Relaxed structures: WMo3Se5Te3

One point defect at a time was put into WMo3Se5Te3: Se vacancy (site 2 of 5); Se-on-Te antisite (site 1 of 3); H interstitial. The perfect cell has 36 atoms. Its lattice was held, and the atoms relaxed.

WMo3Se5Te3 (P3m1), relaxed in rev-vdW-DF2 (VASP):
{"group": "P3m1", "cell": {"a": 3.389, "c": 26.82}, "sites": [["Mo", "1a", 0, 0, 0.874], ["Mo", "1b", "1/3", "2/3", 0.1282], ["Mo", "1b", "1/3", "2/3", 0.6208], ["Se", "1a", 0, 0, 0.0668], ["Se", "1a", 0, 0, 0.1897], ["Se", "1a", 0, 0, 0.56], ["Se", "1b", "1/3", "2/3", 0.3063], ["Se", "1b", "1/3", "2/3", 0.8132], ["Te", "1a", 0, 0, 0.6911], ["Te", "1b", "1/3", "2/3", 0.4381], ["Te", "1b", "1/3", "2/3", 0.9444], ["W", "1a", 0, 0, 0.3675]]}

A neutral Se vacancy (site 2 of 5) in WMo3Se5Te3 (P3m1), 36-atom cell, relaxed in rev-vdW-DF2 (VASP):
{"group": "P31m", "cell": {"a": 5.871, "c": 26.82}, "sites": [["Mo", "1a", 0, 0, 0.3794], ["Mo", "1a", 0, 0, 0.8711], ["Mo", "2b", "1/3", "2/3", 0.3793], ["Mo", "2b", "1/3", "2/3", 0.871], ["Mo", "3c", 0, 0.6667, 0.1256], ["Se", "1a", 0, 0, 0.1865], ["Se", "2b", "1/3", "2/3", 0.1865], ["Se", "2b", "1/3", "2/3", 0.6934], ["Se", "3c", 0, 0.6662, 0.4402], ["Se", "3c", 0, 0.6665, 0.9324], ["Se", "3c", 0, 0.6672, 0.8094], ["Te", "1a", 0, 0, 0.0552], ["Te", "1a", 0, 0, 0.5589], ["Te", "2b", "1/3", "2/3", 0.0553], ["Te", "2b", "1/3", "2/3", 0.5661], ["Te", "3c", 0, 0.6668, 0.3089], ["W", "3c", 0, 0.6925, 0.6337]]}

A neutral Se-on-Te antisite (site 1 of 3) in WMo3Se5Te3 (P3m1), 36-atom cell, relaxed in rev-vdW-DF2 (VASP):
{"group": "P31m", "cell": {"a": 5.871, "c": 26.82}, "sites": [["Mo", "1a", 0, 0, 0.3799], ["Mo", "1a", 0, 0, 0.8712], ["Mo", "2b", "1/3", "2/3", 0.3802], ["Mo", "2b", "1/3", "2/3", 0.8713], ["Mo", "3c", 0, 0.6667, 0.1262], ["Se", "1a", 0, 0, 0.1871], ["Se", "1a", 0, 0, 0.5686], ["Se", "1a", 0, 0, 0.6937], ["Se", "2b", "1/3", "2/3", 0.187], ["Se", "2b", "1/3", "2/3", 0.6916], ["Se", "3c", 0, 0.6665, 0.8097], ["Se", "3c", 0, 0.6667, 0.9327], ["Se", "3c", 0, 0.6677, 0.4409], ["Te", "1a", 0, 0, 0.0558], ["Te", "2b", "1/3", "2/3", 0.0558], ["Te", "2b", "1/3", "2/3", 0.5606], ["Te", "3c", 0, 0.6663, 0.3097], ["W", "3c", 0, 0.6723, 0.6309]]}

A neutral H interstitial in WMo3Se5Te3 (P3m1), 36-atom cell, spin-polarized, relaxed in rev-vdW-DF2 (VASP):
{"group": "P31m", "cell": {"a": 5.871, "c": 26.82}, "sites": [["H", "1a", 0, 0, 0.1226], ["Mo", "3c", 0, 0.3313, 0.1251], ["Mo", "3c", 0, 0.6666, 0.3791], ["Mo", "3c", 0, 0.6666, 0.8713], ["Se", "3c", 0, 0.3332, 0.9328], ["Se", "3c", 0, 0.3333, 0.44], ["Se", "3c", 0, 0.3333, 0.8098], ["Se", "3c", 0, 0.6607, 0.1871], ["Se", "3c", 0, 0.6667, 0.6934], ["Te", "3c", 0, 0.3332, 0.3088], ["Te", "3c", 0, 0.6613, 0.0523], ["Te", "3c", 0, "2/3", 0.5616], ["W", "3c", 0, "1/3", 0.6322]]}
